Relaxed structures: PdAl2

In PdAl2, every Al atom was replaced by Zn, Ga, In or Sn. Each began in the structure of PdAl2, and the atoms and the lattice relaxed within its symmetry.

PdZn2 (Fm-3m), relaxed in r2SCAN (our DFT code):
{"group": "Fm-3m", "cell": {"a": 5.879}, "sites": [["Pd", "4a", 0, 0, 0], ["Zn", "8c", 0.25, 0.25, 0.25]]}

PdZn2 (Fm-3m), relaxed in PBEsol (VASP):
{"group": "Fm-3m", "cell": {"a": 5.856}, "sites": [["Pd", "4a", 0, 0, 0], ["Zn", "8c", 0.25, 0.25, 0.25]]}

PdZn2 (Fm-3m), relaxed in LDA (our DFT code):
{"group": "Fm-3m", "cell": {"a": 5.778}, "sites": [["Pd", "4a", 0, 0, 0], ["Zn", "8c", 0.25, 0.25, 0.25]]}

PdZn2 (Fm-3m), relaxed in r2SCAN-L (VASP):
{"group": "Fm-3m", "cell": {"a": 5.937}, "sites": [["Pd", "4a", 0, 0, 0], ["Zn", "8c", 0.25, 0.25, 0.25]]}

PdZn2 (Fm-3m), relaxed in r2SCAN+SOC (our DFT code):
{"group": "Fm-3m", "cell": {"a": 5.878}, "sites": [["Pd", "4a", 0, 0, 0], ["Zn", "8c", 0.25, 0.25, 0.25]]}

PdZn2 (Fm-3m), relaxed in HSE06 (our DFT code):
{"group": "Fm-3m", "cell": {"a": 5.943}, "sites": [["Pd", "4a", 0, 0, 0], ["Zn", "8c", 0.25, 0.25, 0.25]]}

PdGa2 (Fm-3m), relaxed in r2SCAN-L (VASP):
{"group": "Fm-3m", "cell": {"a": 5.961}, "sites": [["Ga", "8c", 0.25, 0.25, 0.25], ["Pd", "4a", 0, 0, 0]]}

PdGa2 (Fm-3m), relaxed in r2SCAN+SOC (our DFT code):
{"group": "Fm-3m", "cell": {"a": 5.918}, "sites": [["Ga", "8c", 0.25, 0.25, 0.25], ["Pd", "4a", 0, 0, 0]]}

PdGa2 (Fm-3m), relaxed in HSE06 (our DFT code):
{"group": "Fm-3m", "cell": {"a": 5.937}, "sites": [["Ga", "8c", 0.25, 0.25, 0.25], ["Pd", "4a", 0, 0, 0]]}

PdIn2 (Fm-3m), relaxed in r2SCAN-L (VASP):
{"group": "Fm-3m", "cell": {"a": 6.446}, "sites": [["In", "8c", 0.25, 0.25, 0.25], ["Pd", "4a", 0, 0, 0]]}

PdIn2 (Fm-3m), relaxed in r2SCAN+SOC (our DFT code):
{"group": "Fm-3m", "cell": {"a": 6.391}, "sites": [["In", "8c", 0.25, 0.25, 0.25], ["Pd", "4a", 0, 0, 0]]}

PdSn2 (Fm-3m), relaxed in r2SCAN-L (VASP):
{"group": "Fm-3m", "cell": {"a": 6.522}, "sites": [["Pd", "4a", 0, 0, 0], ["Sn", "8c", 0.25, 0.25, 0.25]]}

PdSn2 (Fm-3m), relaxed in r2SCAN+SOC (our DFT code):
{"group": "Fm-3m", "cell": {"a": 6.479}, "sites": [["Pd", "4a", 0, 0, 0], ["Sn", "8c", 0.25, 0.25, 0.25]]}

PdZn2 (Fm-3m), held on the lattice of PdAl2, relaxed in r2SCAN (our DFT code):
{"group": "Fm-3m", "cell": {"a": 5.903}, "sites": [["Pd", "4a", 0, 0, 0], ["Zn", "8c", 0.25, 0.25, 0.25]]}

PdZn2 (Fm-3m), held on the lattice of PdAl2, relaxed in PBEsol (VASP):
{"group": "Fm-3m", "cell": {"a": 5.889}, "sites": [["Pd", "4a", 0, 0, 0], ["Zn", "8c", 0.25, 0.25, 0.25]]}

PdZn2 (Fm-3m), held on the lattice of PdAl2, relaxed in LDA (our DFT code):
{"group": "Fm-3m", "cell": {"a": 5.839}, "sites": [["Pd", "4a", 0, 0, 0], ["Zn", "8c", 0.25, 0.25, 0.25]]}

PdZn2 (Fm-3m), held on the lattice of PdAl2, relaxed in r2SCAN-L (VASP):
{"group": "Fm-3m", "cell": {"a": 5.909}, "sites": [["Pd", "4a", 0, 0, 0], ["Zn", "8c", 0.25, 0.25, 0.25]]}

PdZn2 (Fm-3m), held on the lattice of PdAl2, relaxed in r2SCAN+SOC (our DFT code):
{"group": "Fm-3m", "cell": {"a": 5.902}, "sites": [["Pd", "4a", 0, 0, 0], ["Zn", "8c", 0.25, 0.25, 0.25]]}

PdZn2 (Fm-3m), held on the lattice of PdAl2, relaxed in HSE06 (our DFT code):
{"group": "Fm-3m", "cell": {"a": 5.902}, "sites": [["Pd", "4a", 0, 0, 0], ["Zn", "8c", 0.25, 0.25, 0.25]]}
